Relaxed structures: K2MgCl2I2

In K2MgCl2I2, a fraction x of the Cl atoms was replaced by Br. Every composition used one cell of 7 atoms with 2 of these sites, and the atoms and the lattice relaxed.

K2MgCl2I2 (I4/mmm), relaxed in PBE0-1/3 (VASP):
{"group": "I4/mmm", "cell": {"a": 5.031, "c": 17.878}, "sites": [["Cl", "4c", 0, 0.5, 0], ["I", "4e", 0, 0, 0.1631], ["K", "4e", 0, 0, 0.3698], ["Mg", "2a", 0, 0, 0]]}

K2MgBrClI2 (Immm), relaxed in PBEsol (our DFT code):
{"group": "Immm", "cell": {"a": 4.952, "b": 5.292, "c": 17.623}, "sites": [["Br", "2d", 0, 0.5, 0], ["Cl", "2b", 0, 0.5, 0.5], ["I", "4i", 0, 0, 0.1649], ["K", "4i", 0, 0, 0.3664], ["Mg", "2a", 0, 0, 0]]}

K2MgBrClI2 (Immm), relaxed in LDA (GPAW):
{"group": "Immm", "cell": {"a": 4.851, "b": 5.175, "c": 17.136}, "sites": [["Br", "2d", 0, 0.5, 0], ["Cl", "2b", 0, 0.5, 0.5], ["I", "4i", 0, 0, 0.1676], ["K", "4i", 0, 0, 0.3669], ["Mg", "2a", 0, 0, 0]]}

K2MgBrClI2 (Immm), relaxed in r2SCAN+D4 (VASP):
{"group": "Immm", "cell": {"a": 4.948, "b": 5.297, "c": 17.745}, "sites": [["Br", "2d", 0, 0.5, 0], ["Cl", "2b", 0, 0.5, 0.5], ["I", "4i", 0, 0, 0.1653], ["K", "4i", 0, 0, 0.366], ["Mg", "2a", 0, 0, 0]]}

K2MgBrClI2 (Immm), relaxed in PBE0-1/3 (VASP):
{"group": "Immm", "cell": {"a": 4.976, "b": 5.342, "c": 17.941}, "sites": [["Br", "2d", 0, 0.5, 0], ["Cl", "2b", 0, 0.5, 0.5], ["I", "4i", 0, 0, 0.1629], ["K", "4i", 0, 0, 0.3657], ["Mg", "2a", 0, 0, 0]]}

K2MgBr2I2 (I4/mmm), unstable to distortion according to a learned potential, relaxed in PBEsol (our DFT code):
{"group": "I4/mmm", "cell": {"a": 5.266, "c": 17.529}, "sites": [["Br", "4c", 0, 0.5, 0], ["I", "4e", 0, 0, 0.1652], ["K", "4e", 0, 0, 0.366], ["Mg", "2a", 0, 0, 0]]}

K2MgBr2I2 (I4/mmm), unstable to distortion according to a learned potential, relaxed in r2SCAN (our DFT code):
{"group": "I4/mmm", "cell": {"a": 5.297, "c": 17.787}, "sites": [["Br", "4c", 0, 0.5, 0], ["I", "4e", 0, 0, 0.1649], ["K", "4e", 0, 0, 0.3657], ["Mg", "2a", 0, 0, 0]]}

K2MgBr2I2 (I4/mmm), unstable to distortion according to a learned potential, relaxed in LDA (GPAW):
{"group": "I4/mmm", "cell": {"a": 5.155, "c": 17.072}, "sites": [["Br", "4c", 0, 0.5, 0], ["I", "4e", 0, 0, 0.1678], ["K", "4e", 0, 0, 0.3668], ["Mg", "2a", 0, 0, 0]]}
